Computed properties of Ta2NbVC4 (P-6m2)

Ta2NbVC4 was modelled from TaNbC2 (P-6m2; itself made from TaN by substitution) by making a 1 + 1 superlattice of Nb and V (0001) planes.

We optimised the atoms and lattice with plane-wave PBE in VASP, keeping the symmetry. We then ran r2SCAN (VASP) and AM05 (Quantum ESPRESSO) on the result. For comparison we relaxed it with the machine-learned potential SevenNet-l3i5.

Computing times, on virtual CPUs of a shared server
Method | k-points | One run
PBE (VASP) | 14×14×3 | not given
AM05 (Quantum ESPRESSO) | 14×14×3 | 5.6 min on 2 CPUs
r2SCAN (VASP) | 14×14×3 | not given
SevenNet-l3i5 | n/a | under 1 s on 1 CPU
One run is the wall time to compute the 8-atom cell from scratch, at fixed geometry with those k-points, plus any analysis of its bands, orbitals and charges, which differs between methods.

The density of states is a broadened average over interpolated bands, and can be 20% or more from the value at the Fermi level itself. The formation energy's elemental references include diamond-cubic C. The spins were started parallel, and another order may lie lower. The k-mesh alone can make changes of about 3% in the density of states, so its trend here is hardly resolved.

Hexagonal, P-6m2 (No. 187), with a = 3.015 Å, c = 11.286 Å
C 2h (1/3, 2/3, 0.1147), 2h (1/3, 2/3, 0.3713)
V 1a (0, 0, 0)
Nb 1b (0, 0, 1/2)
Ta 2g (0, 0, 0.2441)

At 0 K, SevenNet-l3i5 finds no imaginary vibration in a supercell of 32 atoms.

Property | Method and value
Formation energy (eV/atom) | PBE gives −0.173, SevenNet-l3i5 gives −0.157
Spin moment per atom (μB) | PBE gives 0.11, r2SCAN gives 0.35, AM05 gives 0.00
Volume per atom (Å³) | PBE gives 11.11, SevenNet-l3i5 gives 11.19
Bulk modulus (GPa) | SevenNet-l3i5 gives 227
Density of states within 0.4 eV of E_F (states/eV per atom) | PBE gives 0.74, r2SCAN gives 0.45, AM05 gives 0.81

It has no band gap in PBE, and the states at the Fermi level are mainly Ta d and V d.